Relaxed structures: LuNbSe6

Sheets with different numbers of (001) layers were taken from layered LuNbSe6, stacked as in the bulk. Indices refer to the conventional cell of the ordered crystal (Pm). Each sheet stands free in vacuum, and its atoms and in-plane lattice relaxed.

A sheet of LuNbSe6 (Pm), 1 layer, relaxed in PBE+D3(BJ) (VASP):
8
Lattice="5.2629 0 0 0 3.5603 0 0 0 19.6079" pbc="T T F"
Se 2.172 1.78 6.451
Se 4.672 1.78 6.453
Nb 3.423 0 8.005
Se 0.783 0 8.98
Se 3.418 1.78 9.984
Lu 0.79 1.78 11.128
Se 2.174 0 12.801
Se 5.081 0 13.176

A sheet of LuNbSe6 (Pm), 2 layers, relaxed in PBE+D3(BJ) (VASP):
16
Lattice="5.2621 0 0 0 3.5691 0 0 0 29.0386" pbc="T T F"
Se 2.179 1.785 6.431
Se 4.677 1.785 6.432
Nb 3.429 0 7.984
Se 0.791 0 8.955
Se 3.425 1.785 9.961
Lu 0.796 1.785 11.097
Se 2.155 0 12.771
Se 5.039 0 13.091
Se 1.227 1.785 15.934
Se 3.722 1.785 15.931
Nb 2.475 0 17.461
Se 5.098 0 18.436
Se 2.471 1.785 19.444
Lu 5.103 1.785 20.583
Se 1.222 0 22.259
Se 4.132 0 22.634
